Relaxed structures: KHClI

Hydrostatic pressure was applied to KHClI. The atoms and the lattice relaxed at each pressure.

KHClI (Pm), relaxed in PBEsol+D3(BJ) (VASP):
{"group": "Pm", "cell": {"a": 4.636, "b": 4.476, "c": 6.346, "beta": 100.07}, "sites": [["Cl", "1b", 0.0573, 0.5, 0.6509], ["H", "1b", 0.8399, 0.5, 0.4713], ["I", "1b", 0.5244, 0.5, 0.1751], ["K", "1a", 0.9732, 0, 0.9828]]}

KHClI (Pm), relaxed in SCAN+rVV10 (VASP):
{"group": "Pm", "cell": {"a": 4.783, "b": 4.593, "c": 6.483, "beta": 99.65}, "sites": [["Cl", "1b", 0.0358, 0.5, 0.6485], ["H", "1b", 0.8357, 0.5, 0.4761], ["I", "1b", 0.5324, 0.5, 0.1626], ["K", "1a", 0.9908, 0, 0.9928]]}

KHClI (Pm), relaxed in r2SCAN+SOC (our DFT code):
{"group": "Pm", "cell": {"a": 4.877, "b": 4.658, "c": 6.658, "beta": 101.05}, "sites": [["Cl", "1b", 0.0237, 0.5, 0.6502], ["H", "1b", 0.8303, 0.5, 0.476], ["I", "1b", 0.5427, 0.5, 0.1575], ["K", "1a", 0.9981, 0, 0.9964]]}

KHClI (Pm), relaxed in LDA (SIESTA):
{"group": "Pm", "cell": {"a": 4.399, "b": 4.377, "c": 6.457, "beta": 102.53}, "sites": [["Cl", "1b", 0.0891, 0.5, 0.664], ["H", "1b", 0.8502, 0.5, 0.4687], ["I", "1b", 0.5199, 0.5, 0.1892], ["K", "1a", 0.9356, 0, 0.9581]]}

KHClI (Pm), at 2 GPa, relaxed in r2SCAN (our DFT code):
{"group": "Pm", "cell": {"a": 4.091, "b": 4.115, "c": 6.767, "beta": 105.29}, "sites": [["Cl", "1b", 0.5131, 0.5, 0.6792], ["H", "1b", 0.5675, 0.5, 0.4772], ["I", "1b", 0.7118, 0.5, 0.2141], ["K", "1a", 0.0929, 0, 0.9096]]}

KHClI (Pm), at 2 GPa, relaxed in PBEsol (our DFT code):
{"group": "Pm", "cell": {"a": 4.026, "b": 4.067, "c": 6.694, "beta": 105.48}, "sites": [["Cl", "1b", 0.511, 0.5, 0.684], ["H", "1b", 0.5714, 0.5, 0.4744], ["I", "1b", 0.7114, 0.5, 0.2157], ["K", "1a", 0.0915, 0, 0.906]]}

KHClI (Pm), at 2 GPa, relaxed in PBEsol+D3(BJ) (VASP):
{"group": "Pm", "cell": {"a": 3.948, "b": 3.965, "c": 6.622, "beta": 106.07}, "sites": [["Cl", "1b", 0.5005, 0.5, 0.6832], ["H", "1b", 0.5691, 0.5, 0.473], ["I", "1b", 0.7244, 0.5, 0.2199], ["K", "1a", 0.0913, 0, 0.9039]]}

KHClI (Pm), at 2 GPa, relaxed in SCAN+rVV10 (VASP):
{"group": "Pm", "cell": {"a": 4.051, "b": 4.062, "c": 6.724, "beta": 105.68}, "sites": [["Cl", "1b", 0.5079, 0.5, 0.6787], ["H", "1b", 0.5608, 0.5, 0.478], ["I", "1b", 0.7217, 0.5, 0.215], ["K", "1a", 0.0949, 0, 0.9083]]}

KHClI (Pm), at 2 GPa, relaxed in r2SCAN+SOC (our DFT code):
{"group": "Pm", "cell": {"a": 4.09, "b": 4.115, "c": 6.768, "beta": 105.29}, "sites": [["Cl", "1b", 0.513, 0.5, 0.6793], ["H", "1b", 0.5674, 0.5, 0.4773], ["I", "1b", 0.7119, 0.5, 0.2141], ["K", "1a", 0.093, 0, 0.9094]]}

KHClI (Pm), at 2 GPa, relaxed in HSE06 (our DFT code):
{"group": "Pm", "cell": {"a": 4.164, "b": 4.175, "c": 6.839, "beta": 106.4}, "sites": [["Cl", "1b", 0.5232, 0.5, 0.6731], ["H", "1b", 0.5626, 0.5, 0.4793], ["I", "1b", 0.7083, 0.5, 0.2042], ["K", "1a", 0.0912, 0, 0.9236]]}

KHClI (Pm), at 2 GPa, relaxed in LDA (SIESTA):
{"group": "Pm", "cell": {"a": 3.923, "b": 3.966, "c": 6.617, "beta": 106.48}, "sites": [["Cl", "1b", 0.4997, 0.5, 0.6901], ["H", "1b", 0.5757, 0.5, 0.4702], ["I", "1b", 0.7206, 0.5, 0.2225], ["K", "1a", 0.0893, 0, 0.8974]]}

KHClI (Pm), at 4 GPa, relaxed in r2SCAN (our DFT code):
{"group": "Pm", "cell": {"a": 3.959, "b": 3.965, "c": 6.651, "beta": 105.71}, "sites": [["Cl", "1b", 0.4996, 0.5, 0.6816], ["H", "1b", 0.5707, 0.5, 0.4741], ["I", "1b", 0.7244, 0.5, 0.2213], ["K", "1a", 0.0906, 0, 0.9031]]}

KHClI (Pm), at 4 GPa, relaxed in PBEsol (our DFT code):
{"group": "Pm", "cell": {"a": 3.907, "b": 3.919, "c": 6.59, "beta": 106.31}, "sites": [["Cl", "1b", 0.4981, 0.5, 0.6842], ["H", "1b", 0.5682, 0.5, 0.4721], ["I", "1b", 0.7267, 0.5, 0.2216], ["K", "1a", 0.0922, 0, 0.9022]]}

KHClI (Pm), at 4 GPa, relaxed in PBEsol+D3(BJ) (VASP):
{"group": "Pm", "cell": {"a": 3.846, "b": 3.84, "c": 6.537, "beta": 106.54}, "sites": [["Cl", "1b", 0.5098, 0.5, 0.3169], ["H", "1b", 0.4299, 0.5, 0.5288], ["I", "1b", 0.2646, 0.5, 0.7765], ["K", "1a", 0.9104, 0, 0.0977]]}

KHClI (Pm), at 4 GPa, relaxed in SCAN+rVV10 (VASP):
{"group": "Pm", "cell": {"a": 3.929, "b": 3.925, "c": 6.62, "beta": 105.94}, "sites": [["Cl", "1b", 0.5032, 0.5, 0.3182], ["H", "1b", 0.4308, 0.5, 0.5259], ["I", "1b", 0.2713, 0.5, 0.7777], ["K", "1a", 0.9095, 0, 0.0982]]}

KHClI (Pm), at 4 GPa, relaxed in r2SCAN+SOC (our DFT code):
{"group": "Pm", "cell": {"a": 3.959, "b": 3.964, "c": 6.653, "beta": 105.72}, "sites": [["Cl", "1b", 0.4995, 0.5, 0.6817], ["H", "1b", 0.5704, 0.5, 0.4742], ["I", "1b", 0.7248, 0.5, 0.2213], ["K", "1a", 0.0907, 0, 0.9029]]}

KHClI (Pm), at 4 GPa, relaxed in HSE06 (our DFT code):
{"group": "Pm", "cell": {"a": 3.999, "b": 3.998, "c": 6.663, "beta": 106.01}, "sites": [["Cl", "1b", 0.4948, 0.5, 0.3223], ["H", "1b", 0.438, 0.5, 0.5234], ["I", "1b", 0.2756, 0.5, 0.7846], ["K", "1a", 0.9063, 0, 0.0896]]}

KHClI (Pm), at 4 GPa, relaxed in LDA (SIESTA):
{"group": "Pm", "cell": {"a": 3.837, "b": 3.848, "c": 6.541, "beta": 106.94}, "sites": [["Cl", "1b", 0.49, 0.5, 0.6884], ["H", "1b", 0.5746, 0.5, 0.469], ["I", "1b", 0.7321, 0.5, 0.2247], ["K", "1a", 0.0885, 0, 0.898]]}

KHClI (Pm), at 8 GPa, relaxed in r2SCAN (our DFT code):
{"group": "Pm", "cell": {"a": 3.804, "b": 3.78, "c": 6.525, "beta": 106.38}, "sites": [["Cl", "1b", 0.5152, 0.5, 0.3178], ["H", "1b", 0.4231, 0.5, 0.5292], ["I", "1b", 0.2627, 0.5, 0.7738], ["K", "1a", 0.9137, 0, 0.0991]]}

KHClI (Pm), at 8 GPa, relaxed in PBEsol (our DFT code):
{"group": "Pm", "cell": {"a": 3.753, "b": 3.736, "c": 6.467, "beta": 106.84}, "sites": [["Cl", "1b", 0.518, 0.5, 0.3165], ["H", "1b", 0.4263, 0.5, 0.5306], ["I", "1b", 0.2572, 0.5, 0.7745], ["K", "1a", 0.9131, 0, 0.0983]]}

KHClI (Pm), at 8 GPa, relaxed in PBEsol+D3(BJ) (VASP):
{"group": "Pm", "cell": {"a": 3.712, "b": 3.676, "c": 6.411, "beta": 106.55}, "sites": [["Cl", "1b", 0.2046, 0.5, 0.6822], ["H", "1b", 0.896, 0.5, 0.4693], ["I", "1b", 0.4789, 0.5, 0.2264], ["K", "1a", 0.8154, 0, 0.9023]]}

KHClI (Pm), at 8 GPa, relaxed in SCAN+rVV10 (VASP):
{"group": "Pm", "cell": {"a": 3.783, "b": 3.753, "c": 6.506, "beta": 106.54}, "sites": [["Cl", "1b", 0.517, 0.5, 0.3181], ["H", "1b", 0.4239, 0.5, 0.5292], ["I", "1b", 0.2598, 0.5, 0.7734], ["K", "1a", 0.9139, 0, 0.0992]]}

KHClI (Pm), at 8 GPa, relaxed in r2SCAN+SOC (our DFT code):
{"group": "Pm", "cell": {"a": 3.807, "b": 3.778, "c": 6.526, "beta": 106.41}, "sites": [["Cl", "1b", 0.5151, 0.5, 0.318], ["H", "1b", 0.4244, 0.5, 0.5288], ["I", "1b", 0.2621, 0.5, 0.7739], ["K", "1a", 0.9131, 0, 0.0992]]}

KHClI (Pm), at 8 GPa, relaxed in HSE06 (our DFT code):
{"group": "Pm", "cell": {"a": 3.827, "b": 3.791, "c": 6.516, "beta": 106.55}, "sites": [["Cl", "1b", 0.511, 0.5, 0.3204], ["H", "1b", 0.4329, 0.5, 0.5274], ["I", "1b", 0.2616, 0.5, 0.7764], ["K", "1a", 0.9091, 0, 0.0958]]}

KHClI (Pm), at 8 GPa, relaxed in LDA (SIESTA):
{"group": "Pm", "cell": {"a": 3.713, "b": 3.693, "c": 6.406, "beta": 106.4}, "sites": [["Cl", "1b", 0.2082, 0.5, 0.6865], ["H", "1b", 0.8919, 0.5, 0.4672], ["I", "1b", 0.4806, 0.5, 0.2264], ["K", "1a", 0.8141, 0, 0.9]]}
